Trigonal ZnTiI6 from first principles

This crystal was modelled from ZnTiCl6 (R-3; itself made from CaPtF6 by substitution) by replacing Cl by I.

How was it computed?
PBEsol: plane-wave DFT (VASP), gave the structure
PBEsol0: hybrid DFT (VASP), at the PBEsol geometry
PET-MAD-S 1.6: machine-learned potential, relaxed for itself
r2SCAN: meta-GGA DFT (VASP), at the PBEsol geometry

Computing times, on virtual CPUs of a shared server
Method | k-points | One run
PBEsol (VASP) | 5×5×5 | 3.3 min on 1 CPU
r2SCAN (VASP) | 5×5×5 | 12 min on 2 CPUs
PBEsol0 (VASP) | 3×3×3 | 8.4 min on 4 CPUs
PET-MAD-S 1.6 | n/a | under 1 s on 1 CPU
One run is the wall time to compute the 8-atom cell from scratch, at fixed geometry with those k-points, plus any analysis of its bands, orbitals and charges, which differs between methods.

A machine-learned potential finds that this structure, once disturbed, distorts and gains at least 101 meV per atom. The PBEsol0 k-mesh misses a band edge, which was reached by a step of 0.09 eV along the PBEsol bands. Spin-orbit coupling is left out of the properties listed below, though the crystal holds I. The formation energy's elemental references include the I2 molecule. In PBEsol, the conduction edge lies off the points of symmetry and was only roughly located, which at times puts the electron mass 10% or more off.

Where are the atoms?
Trigonal, R-3 (No. 148, hexagonal axes), with a = 6.898 Å, c = 18.735 Å
I 18f (0.3266, 0.0012, 0.0824)
Ti 3a (0, 0, 0)
Zn 3b (0, 0, 1/2)

Ti has 6 I at 2.73 Å; Zn has 6 I at 2.82 Å.

What does the calculation predict?
Property | Method and value
Band gap (eV) | PBEsol gives 0.38, PBEsol0 gives 1.70, r2SCAN gives 0.61
Formation energy (eV/atom) | PBEsol gives −0.792, PET-MAD-S 1.6 gives −0.843
Volume per atom (Å³) | PBEsol gives 32.17, PET-MAD-S 1.6 gives 33.80
Bulk modulus (GPa) | PET-MAD-S 1.6 gives 25
Harmonic-mean electron mass (m_e) | PBEsol gives 1.083
Harmonic-mean hole mass (m_e) | PBEsol gives 0.33

In PBEsol the gap is indirect; the valence edge is mainly I p; the conduction edge is mainly Ti d.

What is known of its stability?
At 0 K, PET-MAD-S 1.6 finds it unstable, with imaginary vibration at the zone centre (down to 50i cm⁻¹).